Relaxed structures: YRh2Sn

In YRh2Sn, every Rh atom was replaced by Cu, Pt or Au. Each began in the structure of YRh2Sn, and the atoms and the lattice relaxed within its symmetry.

YRh2Sn (I4/mmm), relaxed in AM05 (VASP):
{"group": "I4/mmm", "cell": {"a": 4.451, "c": 7.079}, "sites": [["Rh", "4d", 0, 0.5, 0.25], ["Sn", "2b", 0, 0, 0.5], ["Y", "2a", 0, 0, 0]]}

YRh2Sn (I4/mmm), relaxed in r2SCAN-L (VASP):
{"group": "I4/mmm", "cell": {"a": 4.512, "c": 7.178}, "sites": [["Rh", "4d", 0, 0.5, 0.25], ["Sn", "2b", 0, 0, 0.5], ["Y", "2a", 0, 0, 0]]}

YRh2Sn (I4/mmm), relaxed in HSE06 (our DFT code):
{"group": "I4/mmm", "cell": {"a": 4.478, "c": 7.111}, "sites": [["Rh", "4d", 0, 0.5, 0.25], ["Sn", "2b", 0, 0, 0.5], ["Y", "2a", 0, 0, 0]]}

YRh2Sn (I4/mmm), relaxed in vdW-DF2 (SIESTA):
{"group": "I4/mmm", "cell": {"a": 4.66, "c": 7.431}, "sites": [["Rh", "4d", 0, 0.5, 0.25], ["Sn", "2b", 0, 0, 0.5], ["Y", "2a", 0, 0, 0]]}

YCu2Sn (Fm-3m), relaxed in r2SCAN (our DFT code):
{"group": "Fm-3m", "cell": {"a": 6.589}, "sites": [["Cu", "8c", 0.25, 0.25, 0.25], ["Sn", "4b", 0, 0, 0.5], ["Y", "4a", 0, 0, 0]]}

YCu2Sn (Fm-3m), relaxed in AM05 (VASP):
{"group": "Fm-3m", "cell": {"a": 6.536}, "sites": [["Cu", "8c", 0.25, 0.25, 0.25], ["Sn", "4b", 0, 0, 0.5], ["Y", "4a", 0, 0, 0]]}

YCu2Sn (Fm-3m), relaxed in r2SCAN-L (VASP):
{"group": "Fm-3m", "cell": {"a": 6.613}, "sites": [["Cu", "8c", 0.25, 0.25, 0.25], ["Sn", "4b", 0, 0, 0.5], ["Y", "4a", 0, 0, 0]]}

YCu2Sn (Fm-3m), relaxed in r2SCAN+SOC (our DFT code):
{"group": "Fm-3m", "cell": {"a": 6.588}, "sites": [["Cu", "8c", 0.25, 0.25, 0.25], ["Sn", "4b", 0, 0, 0.5], ["Y", "4a", 0, 0, 0]]}

YCu2Sn (started in Fm-3m), relaxed in HSE06 (our DFT code):
{"group": "I4/mmm", "cell": {"a": 4.68, "c": 6.621}, "sites": [["Cu", "4d", 0, 0.5, 0.25], ["Sn", "2b", 0, 0, 0.5], ["Y", "2a", 0, 0, 0]]}

YCu2Sn (started in Fm-3m), relaxed in vdW-DF2 (SIESTA):
{"group": "I4/mmm", "cell": {"a": 4.828, "c": 6.82}, "sites": [["Cu", "4d", 0, 0.5, 0.25], ["Sn", "2b", 0, 0, 0.5], ["Y", "2a", 0, 0, 0]]}

YPt2Sn (Fm-3m), unstable to distortion according to a learned potential, relaxed in r2SCAN (our DFT code):
{"group": "Fm-3m", "cell": {"a": 6.778}, "sites": [["Pt", "8c", 0.25, 0.25, 0.25], ["Sn", "4b", 0, 0, 0.5], ["Y", "4a", 0, 0, 0]]}

YPt2Sn (Fm-3m), unstable to distortion according to a learned potential, relaxed in AM05 (VASP):
{"group": "Fm-3m", "cell": {"a": 6.716}, "sites": [["Pt", "8c", 0.25, 0.25, 0.25], ["Sn", "4b", 0, 0, 0.5], ["Y", "4a", 0, 0, 0]]}

YPt2Sn (Fm-3m), unstable to distortion according to a learned potential, relaxed in r2SCAN-L (VASP):
{"group": "Fm-3m", "cell": {"a": 6.815}, "sites": [["Pt", "8c", 0.25, 0.25, 0.25], ["Sn", "4b", 0, 0, 0.5], ["Y", "4a", 0, 0, 0]]}

YPt2Sn (Fm-3m), unstable to distortion according to a learned potential, relaxed in r2SCAN+SOC (our DFT code):
{"group": "Fm-3m", "cell": {"a": 6.774}, "sites": [["Pt", "8c", 0.25, 0.25, 0.25], ["Sn", "4b", 0, 0, 0.5], ["Y", "4a", 0, 0, 0]]}

YPt2Sn (Fm-3m), unstable to distortion according to a learned potential, relaxed in HSE06 (our DFT code):
{"group": "Fm-3m", "cell": {"a": 6.767}, "sites": [["Pt", "8c", 0.25, 0.25, 0.25], ["Sn", "4b", 0, 0, 0.5], ["Y", "4a", 0, 0, 0]]}

YPt2Sn (Fm-3m), unstable to distortion according to a learned potential, relaxed in vdW-DF2 (SIESTA):
{"group": "Fm-3m", "cell": {"a": 7.072}, "sites": [["Pt", "8c", 0.25, 0.25, 0.25], ["Sn", "4b", 0, 0, 0.5], ["Y", "4a", 0, 0, 0]]}

YAu2Sn (I4/mmm), relaxed in r2SCAN (our DFT code):
{"group": "I4/mmm", "cell": {"a": 4.952, "c": 6.993}, "sites": [["Au", "4d", 0, 0.5, 0.25], ["Sn", "2b", 0, 0, 0.5], ["Y", "2a", 0, 0, 0]]}

YAu2Sn (started in I4/mmm), relaxed in PBEsol (our DFT code):
{"group": "Fm-3m", "cell": {"a": 6.935}, "sites": [["Au", "8c", 0.25, 0.25, 0.25], ["Sn", "4b", 0, 0, 0.5], ["Y", "4a", 0, 0, 0]]}

YAu2Sn (started in I4/mmm), relaxed in AM05 (VASP):
{"group": "Fm-3m", "cell": {"a": 6.927}, "sites": [["Au", "8c", 0.25, 0.25, 0.25], ["Sn", "4b", 0, 0, 0.5], ["Y", "4a", 0, 0, 0]]}

YAu2Sn (I4/mmm), relaxed in r2SCAN-L (VASP):
{"group": "I4/mmm", "cell": {"a": 4.973, "c": 7.051}, "sites": [["Au", "4d", 0, 0.5, 0.25], ["Sn", "2b", 0, 0, 0.5], ["Y", "2a", 0, 0, 0]]}

YAu2Sn (started in I4/mmm), relaxed in HSE06 (our DFT code):
{"group": "Fm-3m", "cell": {"a": 6.992}, "sites": [["Au", "8c", 0.25, 0.25, 0.25], ["Sn", "4b", 0, 0, 0.5], ["Y", "4a", 0, 0, 0]]}

YAu2Sn (I4/mmm), relaxed in vdW-DF2 (SIESTA):
{"group": "I4/mmm", "cell": {"a": 5.123, "c": 7.247}, "sites": [["Au", "4d", 0, 0.5, 0.25], ["Sn", "2b", 0, 0, 0.5], ["Y", "2a", 0, 0, 0]]}

YCu2Sn (I4/mmm), held on the lattice of YRh2Sn, relaxed in r2SCAN (our DFT code):
{"group": "I4/mmm", "cell": {"a": 4.498, "c": 7.118}, "sites": [["Cu", "4d", 0, 0.5, 0.25], ["Sn", "2b", 0, 0, 0.5], ["Y", "2a", 0, 0, 0]]}

YCu2Sn (I4/mmm), held on the lattice of YRh2Sn, relaxed in PBEsol (our DFT code):
{"group": "I4/mmm", "cell": {"a": 4.455, "c": 7.095}, "sites": [["Cu", "4d", 0, 0.5, 0.25], ["Sn", "2b", 0, 0, 0.5], ["Y", "2a", 0, 0, 0]]}

YCu2Sn (I4/mmm), held on the lattice of YRh2Sn, relaxed in AM05 (VASP):
{"group": "I4/mmm", "cell": {"a": 4.451, "c": 7.079}, "sites": [["Cu", "4d", 0, 0.5, 0.25], ["Sn", "2b", 0, 0, 0.5], ["Y", "2a", 0, 0, 0]]}

YCu2Sn (I4/mmm), held on the lattice of YRh2Sn, relaxed in r2SCAN-L (VASP):
{"group": "I4/mmm", "cell": {"a": 4.512, "c": 7.178}, "sites": [["Cu", "4d", 0, 0.5, 0.25], ["Sn", "2b", 0, 0, 0.5], ["Y", "2a", 0, 0, 0]]}

YCu2Sn (I4/mmm), held on the lattice of YRh2Sn, relaxed in r2SCAN+SOC (our DFT code):
{"group": "I4/mmm", "cell": {"a": 4.498, "c": 7.118}, "sites": [["Cu", "4d", 0, 0.5, 0.25], ["Sn", "2b", 0, 0, 0.5], ["Y", "2a", 0, 0, 0]]}

YCu2Sn (I4/mmm), held on the lattice of YRh2Sn, relaxed in HSE06 (our DFT code):
{"group": "I4/mmm", "cell": {"a": 4.478, "c": 7.111}, "sites": [["Cu", "4d", 0, 0.5, 0.25], ["Sn", "2b", 0, 0, 0.5], ["Y", "2a", 0, 0, 0]]}

YCu2Sn (I4/mmm), held on the lattice of YRh2Sn, relaxed in vdW-DF2 (SIESTA):
{"group": "I4/mmm", "cell": {"a": 4.66, "c": 7.431}, "sites": [["Cu", "4d", 0, 0.5, 0.25], ["Sn", "2b", 0, 0, 0.5], ["Y", "2a", 0, 0, 0]]}
